Relaxed structures: TaSiAs

One point defect at a time was put into TaSiAs: Si vacancy; As-on-Si antisite. The perfect cell has 24 atoms. Its lattice was held, and the atoms relaxed.

A neutral Si vacancy in TaSiAs (P4/nmm), 24-atom cell, relaxed in PBEsol (VASP):
{"group": "I-4m2", "cell": {"a": 6.959, "c": 15.706}, "sites": [["As", "8i", 0, 0.2466, 0.8082], ["As", "8i", 0, 0.2499, 0.3042], ["Si", "2b", 0, 0, 0.5], ["Si", "4f", 0, 0.5, 0.5009], ["Si", "8g", 0.2404, 0.2404, 0], ["Ta", "8i", 0, 0.2499, 0.6279], ["Ta", "8i", 0, 0.2564, 0.128]]}

A neutral As-on-Si antisite in TaSiAs (P4/nmm), 24-atom cell, relaxed in PBEsol (VASP):
{"group": "I-4m2", "cell": {"a": 6.959, "c": 15.706}, "sites": [["As", "2a", 0, 0, 0], ["As", "8i", 0, 0.2499, 0.8053], ["As", "8i", 0, 0.2502, 0.3047], ["Si", "2b", 0, 0, 0.5], ["Si", "4f", 0, 0.5, 0.5006], ["Si", "8g", 0.2445, 0.2445, 0.5], ["Ta", "8i", 0, 0.2496, 0.6276], ["Ta", "8i", 0, 0.2516, 0.1271]]}
